Relaxed structures: BiRu2AsO6

Hydrostatic pressure was applied to BiRu2AsO6. The atoms and the lattice relaxed at each pressure.

BiRu2AsO6 (R3), at 3 GPa, relaxed in PBEsol (GPAW):
{"group": "R3", "cell": {"a": 5.599, "c": 12.456}, "sites": [["As", "3a", 0, 0, 0.9922], ["Bi", "3a", 0, 0, 0.5272], ["O", "9b", 0.0301, 0.4079, 0.0437], ["O", "9b", 0.0451, 0.6111, 0.5491], ["Ru", "3a", 0, 0, 0.2806], ["Ru", "3a", 0, 0, 0.7679]]}

BiRu2AsO6 (R3), at 6 GPa, relaxed in PBEsol (GPAW):
{"group": "R3", "cell": {"a": 5.581, "c": 12.292}, "sites": [["As", "3a", 0, 0, 0.9958], ["Bi", "3a", 0, 0, 0.5285], ["O", "9b", 0.0308, 0.4065, 0.0431], ["O", "9b", 0.0457, 0.6126, 0.5487], ["Ru", "3a", 0, 0, 0.2786], ["Ru", "3a", 0, 0, 0.7678]]}

BiRu2AsO6 (R3), at 12 GPa, relaxed in PBEsol (GPAW):
{"group": "R3", "cell": {"a": 5.552, "c": 11.979}, "sites": [["As", "3a", 0, 0, 0.0041], ["Bi", "3a", 0, 0, 0.5297], ["O", "9b", 0.0311, 0.404, 0.0418], ["O", "9b", 0.0469, 0.6162, 0.5482], ["Ru", "3a", 0, 0, 0.2743], ["Ru", "3a", 0, 0, 0.7682]]}
